SnGe2WO8 (Cmm2)

SnGe2WO8 was modelled from SnGe2SiO8 (Cmm2; itself made from GeO2 by substitution) by replacing Si by W.

Method
PBEsol: plane-wave DFT (VASP), gave the structure
PET-MAD-S 1.6: machine-learned potential, relaxed for itself
SCAN: meta-GGA DFT (VASP), at the PBEsol geometry

Computing times, on virtual CPUs of a shared server
Method | k-points | One run
PBEsol (VASP) | 7×7×5 | 4.9 min on 1 CPU
SCAN (VASP) | 7×7×5 | 2.1 min on 8 CPUs
PET-MAD-S 1.6 | n/a | under 1 s on 1 CPU
One run is the wall time to compute the 12-atom cell from scratch, at fixed geometry with those k-points, plus any analysis of its bands, orbitals and charges, which differs between methods.

The density of states is a broadened average over interpolated bands, and can be 20% or more from the value at the Fermi level itself.

Properties
Property | Method and value
Formation energy (eV/atom) | PBEsol gives −1.750
Volume per atom (Å³) | PBEsol gives 10.83, PET-MAD-S 1.6 gives 10.61
Bulk modulus (GPa) | PET-MAD-S 1.6 gives 196
Density of states within 0.4 eV of E_F (states/eV per atom) | PBEsol gives 0.24, SCAN gives 0.19

It has no band gap in PBEsol.

Stability
At 0 K, PET-MAD-S 1.6 finds no imaginary vibration in a supercell of 48 atoms.

Structure
The crystal is orthorhombic (Cmm2). Its primitive cell in extended XYZ format, in Å:
12
Lattice="-3.2328 -3.2326 0 3.2328 -3.2326 0 0 0 6.2191" pbc="T T T"
O 0 -1.951 0.103
O 1.973 -3.233 1.543
O 0 -4.514 0.103
O -1.973 -3.233 1.543
O 0 -1.958 3.013
O 2.045 -3.233 4.668
O 0 -4.507 3.013
O -2.045 -3.233 4.668
W 0 0 3.08
Ge 0 -3.233 1.508
Ge 0 0 0.047
Sn 0 -3.233 4.697